Relaxed structures: Cd5HgO6

In Cd5HgO6, every Cd atom was replaced by Mg or Zn. Each began in the structure of Cd5HgO6, and the atoms and the lattice relaxed within its symmetry.

Cd5HgO6 (C2/m), relaxed in r2SCAN+D3(BJ)-ATM:
{"group": "C2/m", "cell": {"a": 5.79, "b": 10.005, "c": 5.787, "beta": 109.72}, "sites": [["Cd", "2d", 0, 0.5, 0.5], ["Cd", "4g", 0, 0.3333, 0], ["Cd", "4h", 0, 0.1652, 0.5], ["Hg", "2a", 0, 0, 0], ["O", "4i", 0.2424, 0.5, 0.2578], ["O", "8j", 0.2456, 0.3292, 0.7472]]}

Cd5HgO6 (C2/m), relaxed in HSE06:
{"group": "C2/m", "cell": {"a": 5.803, "b": 10.024, "c": 5.802, "beta": 109.75}, "sites": [["Cd", "2d", 0, 0.5, 0.5], ["Cd", "4g", 0, 0.3333, 0], ["Cd", "4h", 0, 0.1657, 0.5], ["Hg", "2a", 0, 0, 0], ["O", "4i", 0.243, 0.5, 0.2575], ["O", "8j", 0.2469, 0.3298, 0.7482]]}

Zn5HgO6 (C2/m), unstable to distortion according to a learned potential, relaxed in PBEsol:
{"group": "C2/m", "cell": {"a": 5.398, "b": 9.273, "c": 5.366, "beta": 110.32}, "sites": [["Hg", "2a", 0, 0, 0], ["O", "4i", 0.236, 0.5, 0.2807], ["O", "8j", 0.2275, 0.3194, 0.7473], ["Zn", "2d", 0, 0.5, 0.5], ["Zn", "4g", 0, 0.3316, 0], ["Zn", "4h", 0, 0.1651, 0.5]]}

Zn5HgO6 (C2/m), unstable to distortion according to a learned potential, relaxed in r2SCAN+D3(BJ)-ATM:
{"group": "C2/m", "cell": {"a": 5.386, "b": 9.271, "c": 5.357, "beta": 110.26}, "sites": [["Hg", "2a", 0, 0, 0], ["O", "4i", 0.2346, 0.5, 0.2795], ["O", "8j", 0.2295, 0.3193, 0.7468], ["Zn", "2d", 0, 0.5, 0.5], ["Zn", "4g", 0, 0.3318, 0], ["Zn", "4h", 0, 0.1657, 0.5]]}
